Relaxed structures: BaPdO3

In BaPdO3, a fraction x of the Pd atoms was replaced by Pt. Every composition used one cell of 10 atoms with 2 of these sites, and the atoms and the lattice relaxed.

BaPdO3 (C2/m), relaxed in PBEsol (VASP):
{"group": "C2/m", "cell": {"a": 9.937, "b": 5.626, "c": 5.336, "beta": 101.74}, "sites": [["Ba", "4i", 0.169, 0.5, 0.7323], ["O", "4i", 0.1546, 0, 0.8104], ["O", "8j", 0.0779, 0.231, 0.282], ["Pd", "2a", 0, 0, 0], ["Pd", "2c", 0, 0, 0.5]]}

BaPdO3 (C2/m), relaxed in vdW-DF-cx (SIESTA):
{"group": "C2/m", "cell": {"a": 9.916, "b": 5.665, "c": 5.323, "beta": 99.11}, "sites": [["Ba", "4i", 0.1675, 0.5, 0.7414], ["O", "4i", 0.1562, 0, 0.7979], ["O", "8j", 0.0786, 0.2336, 0.275], ["Pd", "2a", 0, 0, 0], ["Pd", "2c", 0, 0, 0.5]]}

BaPtO3 (C2/m), relaxed in r2SCAN (VASP):
{"group": "C2/m", "cell": {"a": 10.056, "b": 5.667, "c": 5.562, "beta": 103.07}, "sites": [["Ba", "4i", 0.1698, 0.5, 0.7308], ["O", "4i", 0.1527, 0, 0.8137], ["O", "8j", 0.0769, 0.2279, 0.2837], ["Pt", "2a", 0, 0, 0], ["Pt", "2c", 0, 0, 0.5]]}

BaPtO3 (C2/m), relaxed in PBEsol (VASP):
{"group": "C2/m", "cell": {"a": 9.985, "b": 5.593, "c": 5.57, "beta": 104.23}, "sites": [["Ba", "4i", 0.171, 0.5, 0.7263], ["O", "4i", 0.1532, 0, 0.8185], ["O", "8j", 0.0771, 0.2288, 0.2863], ["Pt", "2a", 0, 0, 0], ["Pt", "2c", 0, 0, 0.5]]}

BaPtO3 (C2/m), relaxed in vdW-DF-cx (SIESTA):
{"group": "C2/m", "cell": {"a": 9.955, "b": 5.639, "c": 5.56, "beta": 101.82}, "sites": [["Ba", "4i", 0.1688, 0.5, 0.7357], ["O", "4i", 0.1543, 0, 0.808], ["O", "8j", 0.0777, 0.2304, 0.2805], ["Pt", "2a", 0, 0, 0], ["Pt", "2c", 0, 0, 0.5]]}
